Trigonal WMoGe from first principles

This crystal was modelled from WMoC (R3m; itself made from Mo2N by substitution) by replacing C by Ge.

Structure relaxed by PBEsol in a DFT program. Relaxed separately: the machine-learned potential PET-OMat-S.

Computing times, on virtual CPUs of a shared Intel Xeon (Granite Rapids) server
Method | k-points | One run
PBEsol | 14×14×14 | 91 s on 1 CPU
r2SCAN | 14×14×14 | 89 s on 1 CPU
PET-OMat-S | n/a | under 1 s on 1 CPU
One run is the wall time to compute the 3-atom cell from scratch, at fixed geometry with those k-points, plus any analysis of its bands, orbitals and charges, which differs between methods.

The cell's proportions changed by 31% as it relaxed. The plasma energy is the unscreened one, from the bands' slopes on the Fermi surface, which was sampled on a fine grid of its own, and not on the k-mesh. It is not the plasmon's energy, which is shifted by transitions between bands. Among metals that have been measured, Drude fits to optical data mostly come within 10% of such values for simple and noble metals. They are up to about 40% lower for transition metals and their compounds, and lower still for strongly correlated ones. The mean over directions is a root mean square. Spin-orbit coupling can matter with W: in tests on metals with 5d elements, it lowered the plasma energy by 5% typically and 17% at most. The resistivity is only the part that phonons cause in a perfect, ordered crystal, by the Boltzmann equation with harmonic phonons and no thermal expansion. In tests, half of 39 compounds measured 1.2 to 2 times PBEsol's, in part from their defects. A third measured more, carbides often several times as much, and a few somewhat less. Spin-orbit coupling is left out, and can matter with W: in tests with Ta, W, Re, Ir and Pt, leaving it out put the resistivity 4 to 36% low. With a mean free path under about 3 nm a real metal's resistivity begins to saturate. That is left out, and may be why PBEsol puts titanium's and vanadium's about 25% high. The mean over directions is the inverse of the mean conductivity, and is near a polycrystal's value.

Formation energy (eV/atom): PBEsol gives 0.245, PET-OMat-S gives 0.254
Volume per atom (Å³): PBEsol gives 15.58, PET-OMat-S gives 16.00
Resistivity from phonons at 300 K (mean over directions), in μΩ cm: PBEsol gives 59.7
Drude plasma energy (mean over directions), in eV: PBEsol gives 3.83

It has no band gap in PBEsol, and the states at the Fermi level are mainly Mo d and W d.

At 0 K, PBEsol finds no imaginary vibration in a supercell of 81 atoms. In PBEsol it is unstable against its elements.

The crystal is trigonal (R3m). Its primitive cell in fractional coordinates:
a, b, c = 2.936, 2.936, 6.488 Å; α, β, γ = 90°, 103.08°, 120°
Ge 0.9991 0.9996 0.9987
Mo 0.4415 0.2208 0.6623
W 0.5594 0.7797 0.339